Relaxed structures: AlSb

In AlSb, one Al atom in 27 was replaced by Ga or Cd. All runs used one cell of 54 atoms, in which the atoms and the lattice relaxed.

Ga substituting for Al in AlSb (F-43m), 1 in 27, relaxed in PBEsol (VASP):
{"group": "F-43m", "cell": {"a": 18.502}, "sites": [["Al", "16e", 0.1667, 0.1667, 0.6667], ["Al", "16e", 0.1667, 0.1667, 0.3333], ["Al", "24f", 0, 0, 0.3333], ["Al", "48h", 0, 0.1665, 0.1665], ["Ga", "4a", 0, 0, 0], ["Sb", "4c", 0.25, 0.25, 0.25], ["Sb", "16e", 0.0829, 0.0829, 0.9171], ["Sb", "16e", 0.0833, 0.0833, 0.5833], ["Sb", "24g", "1/12", 0.25, 0.75], ["Sb", "48h", 0.0833, 0.0833, 0.25]]}

Cd substituting for Al in AlSb (F-43m), 1 in 27, relaxed in PBEsol (VASP):
{"group": "F-43m", "cell": {"a": 18.534}, "sites": [["Al", "16e", 0.1666, 0.1666, 0.3334], ["Al", "16e", 0.1667, 0.1667, 0.6667], ["Al", "24f", 0, 0, 0.3331], ["Al", "48h", 0.0006, 0.1668, 0.8332], ["Cd", "4a", 0, 0, 0], ["Sb", "4c", 0.25, 0.25, 0.25], ["Sb", "16e", 0.0833, 0.0833, 0.5833], ["Sb", "16e", 0.0857, 0.0857, 0.9143], ["Sb", "24g", 0.0833, 0.25, 0.75], ["Sb", "48h", 0.0833, 0.0833, 0.2497]]}
